Relaxed structures: HfTi3O8

One point defect at a time was put into HfTi3O8: O vacancy (site 2 of 3); Hf-on-Ti antisite (site 1 of 2). The perfect cell has 36 atoms. Its lattice was held, and the atoms relaxed.

A neutral O vacancy (site 2 of 3) in HfTi3O8 (Immm), 36-atom cell, spin-polarized, relaxed in r2SCAN:
{"group": "Imm2", "cell": {"a": 6.56, "b": 18.152, "c": 6.613}, "sites": [["Hf", "2a", 0, 0, 0.3089], ["Hf", "4d", 0, 0.3331, 0.2531], ["O", "2a", 0, 0, 0.602], ["O", "2b", 0, 0.5, 0.5533], ["O", "2b", 0, 0.5, 0.9481], ["O", "4d", 0, 0.1687, 0.9368], ["O", "4d", 0, 0.1693, 0.5471], ["O", "4d", 0, 0.3354, 0.5606], ["O", "4d", 0, 0.3369, 0.9415], ["O", "8e", 0.1965, 0.0832, 0.2407], ["O", "8e", 0.2, 0.245, 0.2469], ["O", "8e", 0.2067, 0.4203, 0.2579], ["Ti", "2b", 0, 0.5, 0.2567], ["Ti", "4d", 0, 0.0987, 0.731], ["Ti", "4d", 0, 0.1664, 0.2323], ["Ti", "4d", 0, 0.2591, 0.7535], ["Ti", "4d", 0, 0.4201, 0.7494]]}

A neutral O vacancy (site 2 of 3) in HfTi3O8 (Immm), 36-atom cell, spin-polarized, relaxed in PBEsol (doubtful):
{"group": "Imm2", "cell": {"a": 6.553, "b": 18.07, "c": 6.602}, "sites": [["Hf", "2b", 0, 0.5, 0.6886], ["Hf", "4d", 0, 0.1669, 0.7472], ["O", "2a", 0, 0, 0.051], ["O", "2a", 0, 0, 0.447], ["O", "2b", 0, 0.5, 0.3952], ["O", "4d", 0, 0.1628, 0.0578], ["O", "4d", 0, 0.1642, 0.4403], ["O", "4d", 0, 0.3292, 0.4542], ["O", "4d", 0, 0.3313, 0.062], ["O", "8e", 0.1964, 0.4167, 0.7582], ["O", "8e", 0.2002, 0.2554, 0.7535], ["O", "8e", 0.2067, 0.0795, 0.7429], ["Ti", "2a", 0, 0, 0.7437], ["Ti", "4d", 0, 0.0797, 0.2503], ["Ti", "4d", 0, 0.2407, 0.247], ["Ti", "4d", 0, 0.3338, 0.7681], ["Ti", "4d", 0, 0.4007, 0.2703]]}

A neutral Hf-on-Ti antisite (site 1 of 2) in HfTi3O8 (Immm), 36-atom cell, relaxed in r2SCAN:
{"group": "Immm", "cell": {"a": 6.56, "b": 6.613, "c": 18.152}, "sites": [["Hf", "2a", 0, 0, 0], ["Hf", "2c", 0, 0, 0.5], ["Hf", "4i", 0, 0, 0.1703], ["O", "4g", 0, 0.3133, 0], ["O", "4h", 0, 0.312, 0.5], ["O", "8l", 0, 0.3066, 0.3319], ["O", "8l", 0, 0.3113, 0.1665], ["O", "8m", 0.1997, 0, 0.4125], ["O", "8m", 0.2009, 0, 0.2564], ["O", "8m", 0.2059, 0, 0.0848], ["Ti", "4i", 0, 0, 0.3345], ["Ti", "4j", 0, 0.5, 0.0849], ["Ti", "4j", 0, 0.5, 0.2503], ["Ti", "4j", 0, 0.5, 0.4158]]}

A neutral Hf-on-Ti antisite (site 1 of 2) in HfTi3O8 (Immm), 36-atom cell, relaxed in PBEsol:
{"group": "Immm", "cell": {"a": 6.553, "b": 6.602, "c": 18.07}, "sites": [["Hf", "2b", 0, 0.5, 0.5], ["Hf", "2d", 0, 0.5, 0], ["Hf", "4j", 0, 0.5, 0.3295], ["O", "4g", 0, 0.188, 0], ["O", "4h", 0, 0.1868, 0.5], ["O", "8l", 0, 0.1887, 0.3335], ["O", "8l", 0, 0.1935, 0.1681], ["O", "8m", 0.2, 0.5, 0.0876], ["O", "8m", 0.2012, 0.5, 0.2433], ["O", "8m", 0.2061, 0.5, 0.4151], ["Ti", "4i", 0, 0, 0.0842], ["Ti", "4i", 0, 0, 0.2495], ["Ti", "4i", 0, 0, 0.4152], ["Ti", "4j", 0, 0.5, 0.1654]]}
